Computed properties of HfSnS3Se (Cm)

The starting structure is that of HfS2 (P-3m1), with 1/4 of the S replaced by Se and 1/2 of the Hf replaced by Sn in one ordered arrangement.

Method
PBE+D3(BJ): plane-wave DFT (GPAW), gave the structure
LDA: plane-wave DFT (VASP), relaxed for itself

Computing times, on virtual CPUs of a shared server
Method | k-points | One run
PBE+D3(BJ) (GPAW) | 10×6×10 | 2.8 min on 8 CPUs
LDA (VASP) | 10×6×10 | not given
One run is the wall time to compute the 6-atom cell from scratch, at fixed geometry with those k-points, plus any analysis of its bands, orbitals and charges, which differs between methods.

The density of states is a broadened average over interpolated bands, and can be 20% or more from the value at the Fermi level itself. The orbitals' densities at the program's own Fermi level add up to more than the PBE+D3(BJ) density of states. Two such values in three are over 10% too low, and some by half. The formation energy's elemental references include the S8 molecule.

Structure
Monoclinic, Cm (No. 8), with a = 13.210 Å, b = 3.667 Å, c = 6.447 Å, β = 117.5°
S 2a (0.6265, 0, 0.954), 2a (0.3806, 0, 0.039), 2a (0.1254, 0, 0.460)
Se 2a (0.8623, 0, 0.541)
Sn 2a (0.4958, 0, 0.493)
Hf 2a (0.0094, 0, 0.013)

Properties
Property | Method and value
Formation energy (eV/atom) | PBE+D3(BJ) gives −1.005, LDA gives −0.986
Volume per atom (Å³) | PBE+D3(BJ) gives 23.08, LDA gives 22.26
Density of states at E_F (states/eV per atom) | PBE+D3(BJ) gives 0.10, LDA gives 0.15

It has no band gap in PBE+D3(BJ), and the states at the Fermi level are mainly S p and Se p.